Crystal record: TaNbO3Se (P31m)

TaNbO3Se was modelled from Ta2S3Se (P3m1; itself made from TaS2 by substitution) by replacing S by O, then replacing 50% of the Ta by Nb in an ordered pattern.

The geometry is from PBE+D3(BJ) (420 eV cutoff) under symmetry constraints.

Computing times, on virtual CPUs of a shared Intel Xeon (Granite Rapids) server
Method | k-points | One run
PBE+D3(BJ) | 7×7×3 | 2.2 min on 1 CPU
r2SCAN | 7×7×3 | 2 min on 1 CPU
One run is the wall time to compute the 18-atom cell from scratch, at fixed geometry with those k-points, plus any analysis of its bands, orbitals and charges, which differs between methods.

The density of states is a broadened average over interpolated bands, and can be 20% or more from the value at the Fermi level itself.

Formation energy (eV/atom): PBE+D3(BJ) gives −1.807
Volume per atom (Å³): PBE+D3(BJ) gives 14.23
Density of states within 0.4 eV of E_F (states/eV per atom): PBE+D3(BJ) gives 0.66

It has no band gap in PBE+D3(BJ), and the states at the Fermi level are mainly Nb d and Ta d.

Its PBE+D3(BJ) energy of mixing from Ta2O3Se and Nb2O3Se in the P3m1 structure is −3 meV/atom.

The crystal is trigonal, P31m (No. 157), with a = 5.302 Å, c = 10.519 Å. Its sites are O 3c (0, 0.3281, 0.1519), 3c (0, 0.6607, 0.6095), 3c (0, 0.3292, 0.3740); Se 3c (0, 0.6626, 0.8892); Nb 2b (1/3, 2/3, 0.2637), 1a (0, 0, 0.7222); Ta 1a (0, 0, 0.2644), 2b (1/3, 2/3, 0.7061).